Relaxed structures: Zn2SnGeN4

A uniaxial stress strained Zn2SnGeN4 along [001]. Positive strain is tensile. Indices refer to the conventional cell of the ordered crystal (Pc). The atoms and the rest of the lattice relaxed, so that the only stress is the imposed one.

Zn2SnGeN4 (Pc), -0.75% uniaxial strain along [001], relaxed in PBE (VASP):
{"group": "Pc", "cell": {"a": 5.406, "b": 6.689, "c": 5.656, "beta": 90.08}, "sites": [["Ge", "2a", 0.501, 0.1173, 0.4168], ["N", "2a", 0.385, 0.1067, 0.0975], ["N", "2a", 0.3866, 0.356, 0.5618], ["N", "2a", 0.8488, 0.1188, 0.4167], ["N", "2a", 0.8802, 0.3722, 0.9234], ["Sn", "2a", 0.9996, 0.3661, 0.5791], ["Zn", "2a", 0.0001, 0.1199, 0.0861], ["Zn", "2a", 0.5007, 0.3697, 0.9187]]}

Zn2SnGeN4 (Pc), +0.75% uniaxial strain along [001], relaxed in PBE (VASP):
{"group": "Pc", "cell": {"a": 5.393, "b": 6.653, "c": 5.742, "beta": 90.05}, "sites": [["Ge", "2a", 0.5008, 0.1169, 0.417], ["N", "2a", 0.3854, 0.1067, 0.0999], ["N", "2a", 0.3871, 0.3562, 0.563], ["N", "2a", 0.8498, 0.1188, 0.4149], ["N", "2a", 0.8807, 0.3721, 0.9203], ["Sn", "2a", 0.999, 0.3666, 0.5798], ["Zn", "2a", 0.4999, 0.3694, 0.9182], ["Zn", "2a", 0.9993, 0.1204, 0.087]]}

Zn2SnGeN4 (Pc), +1.5% uniaxial strain along [001], relaxed in PBE (VASP):
{"group": "Pc", "cell": {"a": 5.386, "b": 6.636, "c": 5.784, "beta": 90.03}, "sites": [["Ge", "2a", 0.5007, 0.1167, 0.417], ["N", "2a", 0.3856, 0.1068, 0.1009], ["N", "2a", 0.3874, 0.3563, 0.5635], ["N", "2a", 0.8503, 0.1188, 0.4142], ["N", "2a", 0.881, 0.372, 0.9188], ["Sn", "2a", 0.9986, 0.3668, 0.5801], ["Zn", "2a", 0.4996, 0.3693, 0.918], ["Zn", "2a", 0.9988, 0.1206, 0.0875]]}

Zn2SnGeN4 (Pc), +1.5% uniaxial strain along [001], other dimensions held, relaxed in PBE (VASP):
{"group": "Pc", "cell": {"a": 5.399, "b": 6.67, "c": 5.784, "beta": 90.06}, "sites": [["Ge", "2a", 0.5007, 0.1168, 0.4172], ["N", "2a", 0.3857, 0.1066, 0.1006], ["N", "2a", 0.3872, 0.356, 0.563], ["N", "2a", 0.8501, 0.1191, 0.4148], ["N", "2a", 0.8813, 0.3722, 0.9192], ["Sn", "2a", 0.9986, 0.3668, 0.5798], ["Zn", "2a", 0.4999, 0.3694, 0.918], ["Zn", "2a", 0.9986, 0.1205, 0.0873]]}
